Relaxed structures: Mg2Pd4AuBi

One point defect at a time was put into Mg2Pd4AuBi: Au vacancy; Mg-on-Bi antisite. The perfect cell has 32 atoms. Its lattice was held, and the atoms relaxed.

Mg2Pd4AuBi (R-3m), relaxed in PBEsol:
{"group": "R-3m", "cell": {"a": 4.527, "c": 22.631}, "sites": [["Au", "3a", 0, 0, 0], ["Bi", "3b", 0, 0, 0.5], ["Mg", "6c", 0, 0, 0.2581], ["Pd", "6c", 0, 0, 0.1219], ["Pd", "6c", 0, 0, 0.376]]}

Mg2Pd4AuBi (R-3m), relaxed in r2SCAN+SOC:
{"group": "R-3m", "cell": {"a": 4.537, "c": 22.96}, "sites": [["Au", "3a", 0, 0, 0], ["Bi", "3b", 0, 0, 0.5], ["Mg", "6c", 0, 0, 0.2593], ["Pd", "6c", 0, 0, 0.1203], ["Pd", "6c", 0, 0, 0.3763]]}

A neutral Au vacancy in Mg2Pd4AuBi (R-3m), 32-atom cell, relaxed in r2SCAN:
{"group": "R-3m", "cell": {"a": 9.1, "c": 22.842}, "sites": [["Au", "9e", 0, 0.5, 0], ["Bi", "3b", 0, 0, 0.5], ["Bi", "9d", 0, 0.5, 0.5], ["Mg", "6c", 0, 0, 0.2616], ["Mg", "18h", 0.0029, 0.5015, 0.2572], ["Pd", "6c", 0, 0, 0.1135], ["Pd", "6c", 0, 0, 0.377], ["Pd", "18h", 0.004, 0.502, 0.8789], ["Pd", "18h", 0.015, 0.5075, 0.6261]]}

A neutral Au vacancy in Mg2Pd4AuBi (R-3m), 32-atom cell, relaxed in PBEsol:
{"group": "R-3m", "cell": {"a": 9.054, "c": 22.631}, "sites": [["Au", "9e", 0, 0.5, 0], ["Bi", "3b", 0, 0, 0.5], ["Bi", "9d", 0, 0.5, 0.5], ["Mg", "6c", 0, 0, 0.2605], ["Mg", "18h", 0.0027, 0.5013, 0.257], ["Pd", "6c", 0, 0, 0.1155], ["Pd", "6c", 0, 0, 0.3765], ["Pd", "18h", 0.0028, 0.5014, 0.8784], ["Pd", "18h", 0.0134, 0.5067, 0.6259]]}

A neutral Au vacancy in Mg2Pd4AuBi (R-3m), 32-atom cell, relaxed in r2SCAN+SOC:
{"group": "R-3m", "cell": {"a": 9.074, "c": 22.96}, "sites": [["Au", "9e", 0, 0.5, 0], ["Bi", "3b", 0, 0, 0.5], ["Bi", "9d", 0, 0.5, 0.5], ["Mg", "6c", 0, 0, 0.2625], ["Mg", "18h", 0.0029, 0.5015, 0.2575], ["Pd", "6c", 0, 0, 0.1117], ["Pd", "6c", 0, 0, 0.3772], ["Pd", "18h", 0.0044, 0.5022, 0.8803], ["Pd", "18h", 0.0148, 0.5074, 0.6265]]}

A neutral Mg-on-Bi antisite in Mg2Pd4AuBi (R-3m), 32-atom cell, relaxed in r2SCAN:
{"group": "R-3m", "cell": {"a": 9.1, "c": 22.842}, "sites": [["Au", "3a", 0, 0, 0], ["Au", "9e", 0, 0.5, 0], ["Bi", "9d", 0, 0.5, 0.5], ["Mg", "3b", 0, 0, 0.5], ["Mg", "6c", 0, 0, 0.2607], ["Mg", "18h", 0.0037, 0.5018, 0.257], ["Pd", "6c", 0, 0, 0.1216], ["Pd", "6c", 0, 0, 0.3806], ["Pd", "18h", 0.0005, 0.5003, 0.6238], ["Pd", "18h", 0.0121, 0.5061, 0.1244]]}

A neutral Mg-on-Bi antisite in Mg2Pd4AuBi (R-3m), 32-atom cell, relaxed in PBEsol:
{"group": "R-3m", "cell": {"a": 9.054, "c": 22.631}, "sites": [["Au", "3a", 0, 0, 0], ["Au", "9e", 0, 0.5, 0], ["Bi", "9d", 0, 0.5, 0.5], ["Mg", "3b", 0, 0, 0.5], ["Mg", "6c", 0, 0, 0.26], ["Mg", "18h", 0.0034, 0.5017, 0.2568], ["Pd", "6c", 0, 0, 0.1221], ["Pd", "6c", 0, 0, 0.3801], ["Pd", "18h", 0.0007, 0.5003, 0.6241], ["Pd", "18h", 0.0105, 0.5052, 0.1244]]}

A neutral Mg-on-Bi antisite in Mg2Pd4AuBi (R-3m), 32-atom cell, relaxed in r2SCAN+SOC:
{"group": "R-3m", "cell": {"a": 9.074, "c": 22.96}, "sites": [["Au", "3a", 0, 0, 0], ["Au", "9e", 0, 0.5, 0], ["Bi", "9d", 0, 0.5, 0.5], ["Mg", "3b", 0, 0, 0.5], ["Mg", "6c", 0, 0, 0.2612], ["Mg", "18h", 0.0034, 0.5017, 0.2574], ["Pd", "6c", 0, 0, 0.1202], ["Pd", "6c", 0, 0, 0.3805], ["Pd", "18h", 0.0005, 0.5003, 0.624], ["Pd", "18h", 0.0128, 0.5064, 0.1234]]}
